Relaxed structures: Ga5Al2Sb7

One point defect at a time was put into Ga5Al2Sb7: Sb-on-Ga antisite (site 2 of 3); Sb vacancy (site 1 of 4); Sb vacancy (site 3 of 4). The perfect cell has 28 atoms. Its lattice was held, and the atoms relaxed.

Ga5Al2Sb7 (P1), relaxed in PBEsol:
28
Lattice="-6.8479 -3.0622 0.0002 -5.478 3.0622 -9.5848 1.3699 -6.1244 -9.585" pbc="T T T"
Al -8.217 -4.812 -17.793
Ga -5.471 -1.749 -16.426
Sb -7.532 -6.359 -15.736
Ga -2.743 -4.814 -15.055
Sb -4.794 -3.28 -14.377
Ga -6.842 -4.814 -13.701
Sb -8.904 -3.297 -13.018
Ga -4.114 -1.748 -12.33
Sb -6.156 -6.332 -11.643
Sb -6.156 -0.207 -11.643
Al -1.368 -4.812 -10.962
Al -8.216 -1.75 -10.961
Sb -3.434 -3.277 -10.275
Sb -10.282 -0.215 -10.275
Ga -5.477 -4.809 -9.585
Ga -5.477 1.315 -9.585
Sb -0.675 -6.34 -8.894
Sb -7.523 -3.278 -8.894
Al -2.739 -1.75 -8.208
Sb -4.801 -6.331 -7.526
Sb -4.801 -0.207 -7.526
Ga -6.841 -1.749 -6.841
Sb -2.054 -3.297 -6.151
Ga -4.113 -4.814 -5.47
Sb -6.164 -3.28 -4.792
Ga -1.364 -1.752 -4.116
Sb -3.426 -0.234 -3.433
Ga -5.484 -1.748 -2.745

A neutral Sb-on-Ga antisite (site 2 of 3) in Ga5Al2Sb7 (P1), 28-atom cell, relaxed in PBEsol:
28
Lattice="-6.8479 -3.0622 0.0002 -5.478 3.0622 -9.5848 1.3699 -6.1244 -9.585" pbc="T T T"
Al -8.233 -4.771 -17.826
Sb -7.33 -6.211 -15.794
Sb -4.951 -3.085 -14.283
Ga -6.854 -4.768 -13.647
Sb -8.923 -3.276 -12.999
Ga -4.107 -1.694 -12.232
Sb -6.139 -6.329 -11.651
Sb -6.172 -0.197 -11.625
Al -8.225 -1.737 -10.956
Al -1.327 -4.809 -10.948
Sb -3.42 -3.335 -10.302
Sb -10.299 -0.23 -10.251
Ga -5.475 -4.821 -9.584
Ga -5.536 1.359 -9.614
Sb -0.688 -6.301 -8.867
Sb -7.534 -3.305 -8.928
Al -2.714 -1.805 -8.278
Sb -4.845 -0.362 -7.757
Sb -4.813 -6.325 -7.514
Ga -6.831 -1.822 -6.87
Ga -0.032 -4.757 -6.845
Sb -2.089 -3.28 -6.173
Ga -4.114 -4.819 -5.468
Sb -4.114 1.301 -5.475
Sb -6.154 -3.289 -4.791
Ga -1.307 -1.817 -4.142
Sb -3.329 -0.405 -3.249
Ga -5.504 -1.788 -2.72

A neutral Sb vacancy (site 1 of 4) in Ga5Al2Sb7 (P1), 28-atom cell, relaxed in PBEsol:
27
Lattice="-6.8479 -3.0622 0.0002 -5.478 3.0622 -9.5848 1.3699 -6.1244 -9.585" pbc="T T T"
Al -8.249 -4.859 -17.805
Sb -4.822 -3.312 -14.417
Ga -6.83 -4.963 -13.735
Sb -8.874 -3.348 -13.026
Ga -4.164 -1.752 -12.364
Sb -6.331 -0.418 -11.534
Sb -6.14 -6.136 -11.419
Al -1.379 -4.74 -10.936
Al -8.313 -2.187 -10.618
Sb -10.301 -0.327 -10.29
Sb -3.391 -3.108 -10.212
Ga -5.56 1.265 -9.601
Ga -5.658 -4.332 -9.22
Sb -0.717 -6.331 -8.888
Al -2.362 -1.194 -8.568
Sb -4.751 -0.292 -7.61
Sb -4.806 -6.29 -7.487
Ga -6.71 -2.221 -7.201
Ga -0.043 -4.755 -6.836
Sb -2.053 -3.068 -6.357
Sb -8.763 -0.445 -6.293
Ga -4.043 -4.712 -5.458
Ga -4.125 1.276 -5.537
Sb -6.196 -3.308 -4.728
Ga -1.405 -1.86 -4.07
Sb -3.412 -0.196 -3.418
Ga -5.509 -1.663 -2.683

A neutral Sb vacancy (site 3 of 4) in Ga5Al2Sb7 (P1), 28-atom cell, relaxed in PBEsol:
27
Lattice="-6.8479 -3.0622 0.0002 -5.478 3.0622 -9.5848 1.3699 -6.1244 -9.585" pbc="T T T"
Al -8.338 -5.2 -17.501
Ga -5.574 -1.797 -16.433
Ga -2.393 -4.217 -15.493
Sb -4.748 -3.35 -14.453
Ga -6.643 -5.326 -14.074
Sb -8.727 -3.539 -13.169
Ga -4.114 -1.774 -12.393
Sb -6.19 -0.246 -11.691
Sb -6.183 -6.367 -11.567
Al -8.19 -1.92 -10.994
Al -1.414 -4.922 -10.93
Sb -3.418 -3.245 -10.266
Sb -10.252 -0.299 -10.28
Ga -5.545 1.296 -9.626
Ga -5.515 -4.712 -9.519
Sb -0.852 -6.538 -8.795
Sb -7.508 -3.063 -8.636
Al -2.75 -1.677 -8.195
Sb -4.845 -6.425 -7.527
Sb -4.771 -0.06 -7.481
Ga -6.987 -1.27 -6.414
Sb -2.107 -3.277 -6.15
Ga -4.134 -4.869 -5.457
Sb -6.168 -3.25 -4.717
Ga -1.437 -1.694 -4.105
Sb -3.439 0.005 -3.653
Ga -5.394 -1.646 -2.705
